Crystal record: Ru3IrNiAl5 (P4mm)

The starting structure is that of RuAl (Pm-3m), with 1/5 of the Ru replaced by Ir and 1/5 of the Ru replaced by Ni in one ordered arrangement.

Method
r2SCAN: meta-GGA DFT (our DFT code), gave the structure
HSE06: hybrid DFT (our DFT code), relaxed for itself
PBEsol: plane-wave DFT (our DFT code), relaxed for itself
SevenNet-l3i5: machine-learned potential, relaxed for itself

Computing times, on virtual CPUs of a shared AMD EPYC server
Method | k-points | One run
r2SCAN (our DFT code) | 10×10×2 | 63 s on 1 CPU
PBEsol (our DFT code) | 10×10×2 | 41 s on 1 CPU
OFR2 (VASP) | 10×10×2 | not given
r2SCAN+rVV10 (our DFT code) | 10×10×2 | 43 s on 1 CPU
HSE06 (our DFT code) | 10×10×2 | 2.3 min on 4 CPUs
SevenNet-l3i5 | n/a | under 1 s on 1 CPU
One run is the wall time to compute the 10-atom cell from scratch, at fixed geometry with those k-points, plus any analysis of its bands, orbitals and charges, which differs between methods.

The properties listed below are for a state with no moment on Ni. HSE06 tends to make a metal's bands too wide and its moments too large, so a GGA is often nearer to measurement. The density of states is a broadened average over interpolated bands, and can be 20% or more from the value at the Fermi level itself.

Structure
The crystal is tetragonal (P4mm). Its primitive cell in POSCAR format:
Ru3IrNiAl5
1.0
2.9792 0 0
0 2.9792 0
0 0 14.6543
Al Ni Ru Ir
5 1 3 1
Direct
0 0 0.0033
0 0 0.8067
0 0 0.597
0 0 0.3957
0 0 0.1973
0.5 0.5 0.0998
0.5 0.5 0.9073
0.5 0.5 0.4977
0.5 0.5 0.2929
0.5 0.5 0.7022

Stability
At 0 K, PBEsol finds no imaginary vibration at the zone centre.

Properties
Property | r2SCAN | HSE06 | PBEsol | SevenNet-l3i5
Formation energy (eV/atom) | −0.812 | −0.936 | −0.732 | −0.755
Volume per atom (Å³) | 13.01 | 12.91 | 12.94 | 13.44
Bulk modulus (GPa) | 216 | n/a | 214 | 201
Density of states at E_F (states/eV per atom) | 0.46 | 0.27 | 0.51 | n/a
Shear modulus (GPa) | 120 | n/a | 116 | 60
Debye temperature from elasticity (K) | 520 | n/a | 511 | 374
Highest phonon at Γ (cm⁻¹) | n/a | n/a | 394 | 365

It has no band gap in r2SCAN, and the states at the Fermi level are mainly Ru d. It has none in HSE06 either.